Relaxed structures: Mg2Sc2Zr

The outermost plane of Mg on both faces of a (001) film of Mg2Sc2Zr was replaced by Li, Ag or Hg. The film has 5 atoms in its cell. They relaxed, at the in-plane lattice that an earlier step gave it.

A (001) film of Mg2Sc2Zr, about 11 Å thick (on the ordered crystal's own axes), relaxed in PBEsol (our DFT code):
5
Lattice="3.2168 0 0 0 3.2168 0 0 0 21.8712" pbc="T T F"
Mg 1.608 1.608 6.584
Sc 0 0 8.773
Zr 1.608 1.608 10.936
Sc 0 0 13.099
Mg 1.608 1.608 15.287

A (001) film of Mg2Sc2Zr, about 11 Å thick (on the ordered crystal's own axes), relaxed in rev-vdW-DF2 (Quantum ESPRESSO):
5
Lattice="3.2168 0 0 0 3.2168 0 0 0 21.8712" pbc="T T F"
Mg 1.608 1.608 6.543
Sc 0 0 8.749
Zr 1.608 1.608 10.936
Sc 0 0 13.122
Mg 1.608 1.608 15.328

A (001) film of Mg2Sc2Zr, about 11 Å thick (on the ordered crystal's own axes), relaxed in r2SCAN (VASP):
5
Lattice="3.2168 0 0 0 3.2168 0 0 0 21.8712" pbc="T T F"
Mg 1.608 1.608 6.47
Sc 0 0 8.689
Zr 1.608 1.608 10.936
Sc 0 0 13.182
Mg 1.608 1.608 15.401

A (001) film of Mg2Sc2Zr, about 11 Å thick (on the ordered crystal's own axes), relaxed in vdW-DF-cx (SIESTA):
5
Lattice="3.2168 0 0 0 3.2168 0 0 0 21.8712" pbc="T T F"
Mg 1.608 1.608 6.543
Sc 0 0 8.761
Zr 1.608 1.608 10.936
Sc 0 0 13.11
Mg 1.608 1.608 15.328

A (001) film of Mg2Sc2Zr, about 11 Å thick (on the ordered crystal's own axes), with Li for the outermost Mg, relaxed in PBEsol (our DFT code):
5
Lattice="3.2168 0 0 0 3.2168 0 0 0 21.7031" pbc="T T F"
Li 1.608 1.608 6.353
Sc 0 0 8.726
Zr 1.608 1.608 10.852
Sc 0 0 12.977
Li 1.608 1.608 15.35

A (001) film of Mg2Sc2Zr, about 11 Å thick (on the ordered crystal's own axes), with Li for the outermost Mg, relaxed in r2SCAN (VASP):
5
Lattice="3.2168 0 0 0 3.2168 0 0 0 21.7031" pbc="T T F"
Li 1.608 1.608 6.225
Sc 0 0 8.637
Zr 1.608 1.608 10.852
Sc 0 0 13.066
Li 1.608 1.608 15.478

A (001) film of Mg2Sc2Zr, about 11 Å thick (on the ordered crystal's own axes), with Li for the outermost Mg, relaxed in vdW-DF-cx (SIESTA):
5
Lattice="3.2168 0 0 0 3.2168 0 0 0 21.7031" pbc="T T F"
Li 1.608 1.608 6.298
Sc 0 0 8.701
Zr 1.608 1.608 10.852
Sc 0 0 13.002
Li 1.608 1.608 15.405

A (001) film of Mg2Sc2Zr, about 11 Å thick (on the ordered crystal's own axes), with Ag for the outermost Mg, relaxed in PBEsol (our DFT code):
5
Lattice="3.2168 0 0 0 3.2168 0 0 0 21.7031" pbc="T T F"
Ag 1.608 1.608 6.835
Sc 0 0 8.671
Zr 1.608 1.608 10.852
Sc 0 0 13.032
Ag 1.608 1.608 14.868

A (001) film of Mg2Sc2Zr, about 11 Å thick (on the ordered crystal's own axes), with Ag for the outermost Mg, relaxed in r2SCAN (VASP):
5
Lattice="3.2168 0 0 0 3.2168 0 0 0 21.7031" pbc="T T F"
Ag 1.608 1.608 6.674
Sc 0 0 8.583
Zr 1.608 1.608 10.852
Sc 0 0 13.12
Ag 1.608 1.608 15.029

A (001) film of Mg2Sc2Zr, about 11 Å thick (on the ordered crystal's own axes), with Ag for the outermost Mg, relaxed in vdW-DF-cx (SIESTA):
5
Lattice="3.2168 0 0 0 3.2168 0 0 0 21.7031" pbc="T T F"
Ag 1.608 1.608 6.807
Sc 0 0 8.666
Zr 1.608 1.608 10.852
Sc 0 0 13.037
Ag 1.608 1.608 14.896

A (001) film of Mg2Sc2Zr, about 11 Å thick (on the ordered crystal's own axes), with Hg for the outermost Mg, relaxed in PBEsol (our DFT code):
5
Lattice="3.2168 0 0 0 3.2168 0 0 0 21.7031" pbc="T T F"
Hg 1.608 1.608 6.755
Sc 0 0 8.661
Zr 1.608 1.608 10.852
Sc 0 0 13.043
Hg 1.608 1.608 14.948

A (001) film of Mg2Sc2Zr, about 11 Å thick (on the ordered crystal's own axes), with Hg for the outermost Mg, relaxed in rev-vdW-DF2 (Quantum ESPRESSO):
5
Lattice="3.2168 0 0 0 3.2168 0 0 0 21.7031" pbc="T T F"
Hg 1.608 1.608 6.69
Sc 0 0 8.651
Zr 1.608 1.608 10.852
Sc 0 0 13.052
Hg 1.608 1.608 15.014

A (001) film of Mg2Sc2Zr, about 11 Å thick (on the ordered crystal's own axes), with Hg for the outermost Mg, relaxed in r2SCAN (VASP):
5
Lattice="3.2168 0 0 0 3.2168 0 0 0 21.7031" pbc="T T F"
Hg 1.608 1.608 6.624
Sc 0 0 8.587
Zr 1.608 1.608 10.852
Sc 0 0 13.116
Hg 1.608 1.608 15.079

A (001) film of Mg2Sc2Zr, about 11 Å thick (on the ordered crystal's own axes), with Hg for the outermost Mg, relaxed in vdW-DF-cx (SIESTA):
5
Lattice="3.2168 0 0 0 3.2168 0 0 0 21.7031" pbc="T T F"
Hg 1.608 1.608 6.8
Sc 0 0 8.672
Zr 1.608 1.608 10.852
Sc 0 0 13.031
Hg 1.608 1.608 14.903
